Relaxed structures: Cu2O

In Cu2O, every O atom was replaced by S or Se. Each began in the structure of Cu2O, and the atoms and the lattice relaxed within its symmetry.

Cu2Se (Pn-3m), unstable to distortion according to a learned potential, relaxed in PBEsol (VASP):
{"group": "Pn-3m", "origin": 2, "cell": {"a": 5.149}, "sites": [["Cu", "4c", 0, 0, 0.5], ["Se", "2a", 0.25, 0.25, 0.25]]}
